Relaxed structures: TiSO5

In TiSO5, every Ti atom was replaced by V, Zr or Hf. Each began in the structure of TiSO5, and the atoms and the lattice relaxed within its symmetry.

VSO5 (Pnma), spin-polarized, unstable to distortion according to a learned potential, relaxed in PBE (Quantum ESPRESSO):
{"group": "Pnma", "cell": {"a": 11.093, "b": 5.189, "c": 6.489}, "sites": [["O", "4a", 0, 0, 0], ["O", "4c", 0.1009, 0.75, 0.314], ["O", "4c", 0.2105, 0.25, 0.9967], ["O", "8d", 0.1218, 0.5134, 0.6358], ["S", "4c", 0.1567, 0.75, 0.5235], ["V", "4c", 0.0533, 0.25, 0.8433]]}

HfSO5 (Pnma), held on the lattice of TiSO5, relaxed in PBE (Quantum ESPRESSO):
{"group": "Pnma", "cell": {"a": 11.214, "b": 5.31, "c": 6.657}, "sites": [["Hf", "4c", 0.0562, 0.25, 0.8255], ["O", "4a", 0, 0, 0], ["O", "4c", 0.1181, 0.75, 0.3], ["O", "4c", 0.208, 0.25, 0.0097], ["O", "8d", 0.1194, 0.5204, 0.612], ["S", "4c", 0.1612, 0.75, 0.5098]]}
